Relaxed structures: PtPd8Sn2

Films of PtPd8Sn2 with (001) faces were cut to different thicknesses. Each has the bulk's composition, and bare surfaces. Indices refer to the conventional cell of the ordered crystal (Immm). The in-plane lattice was held at the bulk's, and all atoms relaxed.

PtPd8Sn2 (Immm), relaxed in PBEsol:
{"group": "Immm", "cell": {"a": 4.078, "b": 7.314, "c": 11.839}, "sites": [["Pd", "4g", 0, 0.2809, 0], ["Pd", "4i", 0, 0, 0.1548], ["Pd", "8l", 0, 0.2348, 0.3414], ["Pt", "2b", 0, 0.5, 0.5], ["Sn", "4j", 0, 0.5, 0.1807]]}

The (001) surface of PtPd8Sn2 (Immm), 5.9 Å film, relaxed in r2SCAN:
11
Lattice="4.1276 0 0 0 7.3159 0 0 0 17.2781" pbc="T T F"
Sn 2.064 0 6.473
Pd 0 1.605 6.849
Pd 0 5.711 6.849
Pd 2.064 3.658 6.856
Pd 2.064 1.565 8.639
Pt 0 3.658 8.639
Pd 2.064 5.751 8.639
Pd 0 1.605 10.429
Pd 2.064 3.658 10.422
Pd 0 5.711 10.429
Sn 2.064 0 10.805

The (001) surface of PtPd8Sn2 (Immm), 5.9 Å film, relaxed in PBEsol:
11
Lattice="4.0777 0 0 0 7.3139 0 0 0 17.2781" pbc="T T F"
Sn 2.039 0 6.498
Pd 0 1.628 6.862
Pd 2.039 3.657 6.852
Pd 0 5.686 6.862
Pd 2.039 1.594 8.639
Pt 0 3.657 8.639
Pd 2.039 5.719 8.639
Pd 0 1.628 10.417
Pd 2.039 3.657 10.426
Pd 0 5.686 10.417
Sn 2.039 0 10.781

The (001) surface of PtPd8Sn2 (Immm), 11.8 Å film, relaxed in r2SCAN:
22
Lattice="4.1276 0 0 0 7.3159 0 0 0 23.1976" pbc="T T F"
Sn 2.064 0 6.486
Pd 0 1.598 6.822
Pd 2.064 3.658 6.799
Pd 0 5.718 6.822
Pd 2.064 1.604 8.637
Pt 0 3.658 8.572
Pd 2.064 5.712 8.637
Pd 0 1.729 10.508
Pd 2.064 3.658 10.476
Pd 0 5.587 10.508
Sn 2.064 0 10.768
Sn 0 3.658 12.43
Pd 0 0 12.721
Pd 2.064 1.929 12.69
Pd 2.064 5.387 12.69
Pt 2.064 0 14.625
Pd 0 2.054 14.561
Pd 0 5.262 14.561
Pd 0 0 16.399
Pd 2.064 2.06 16.375
Pd 2.064 5.256 16.375
Sn 0 3.658 16.712

The (001) surface of PtPd8Sn2 (Immm), 11.8 Å film, relaxed in PBEsol:
22
Lattice="4.0777 0 0 0 7.3139 0 0 0 23.1976" pbc="T T F"
Sn 2.039 0 6.531
Pd 2.039 3.657 6.824
Pd 0 1.622 6.854
Pd 0 5.692 6.854
Pt 0 3.657 8.602
Pd 2.039 1.634 8.655
Pd 2.039 5.68 8.655
Pd 0 1.743 10.523
Pd 2.039 3.657 10.497
Pd 0 5.571 10.523
Sn 2.039 0 10.745
Sn 0 3.657 12.453
Pd 0 0 12.701
Pd 2.039 1.914 12.674
Pd 2.039 5.4 12.674
Pd 0 2.023 14.543
Pd 0 5.291 14.543
Pt 2.039 0 14.596
Pd 2.039 2.035 16.344
Pd 2.039 5.279 16.344
Pd 0 0 16.373
Sn 0 3.657 16.667

The (001) surface of PtPd8Sn2 (Immm), 17.8 Å film, relaxed in r2SCAN:
33
Lattice="4.1276 0 0 0 7.3159 0 0 0 29.117" pbc="T T F"
Sn 2.064 0 6.454
Pd 0 1.597 6.794
Pd 2.064 3.658 6.774
Pd 0 5.719 6.794
Pt 0 3.658 8.545
Pd 2.064 1.599 8.61
Pd 2.064 5.717 8.61
Pd 2.064 3.658 10.448
Pd 0 1.721 10.48
Pd 0 5.595 10.48
Sn 2.064 0 10.752
Sn 0 3.658 12.391
Pd 0 0 12.714
Pd 2.064 1.942 12.667
Pd 2.064 5.374 12.667
Pt 2.064 0 14.559
Pd 0 2.086 14.559
Pd 0 5.23 14.559
Pd 0 0 16.403
Pd 2.064 1.942 16.45
Pd 2.064 5.374 16.45
Sn 0 3.658 16.726
Sn 2.064 0 18.365
Pd 0 1.721 18.637
Pd 0 5.595 18.637
Pd 2.064 3.658 18.669
Pd 2.064 1.599 20.507
Pd 2.064 5.717 20.507
Pt 0 3.658 20.572
Pd 0 1.597 22.323
Pd 2.064 3.658 22.343
Pd 0 5.719 22.323
Sn 2.064 0 22.663

The (001) surface of PtPd8Sn2 (Immm), 17.8 Å film, relaxed in PBEsol:
33
Lattice="4.0777 0 0 0 7.3139 0 0 0 29.117" pbc="T T F"
Sn 2.039 0 6.522
Pd 0 1.621 6.849
Pd 2.039 3.657 6.823
Pd 0 5.693 6.849
Pt 0 3.657 8.598
Pd 2.039 1.629 8.651
Pd 2.039 5.684 8.651
Pd 0 1.736 10.518
Pd 2.039 3.657 10.493
Pd 0 5.578 10.518
Sn 2.039 0 10.752
Sn 0 3.657 12.435
Pd 0 0 12.717
Pd 2.039 1.926 12.676
Pd 2.039 5.388 12.676
Pt 2.039 0 14.559
Pd 0 2.05 14.559
Pd 0 5.264 14.559
Pd 0 0 16.4
Pd 2.039 1.926 16.441
Pd 2.039 5.388 16.441
Sn 0 3.657 16.682
Sn 2.039 0 18.365
Pd 0 1.736 18.599
Pd 2.039 3.657 18.624
Pd 0 5.578 18.599
Pd 2.039 1.629 20.466
Pt 0 3.657 20.519
Pd 2.039 5.684 20.466
Pd 0 1.621 22.268
Pd 2.039 3.657 22.294
Pd 0 5.693 22.268
Sn 2.039 0 22.595
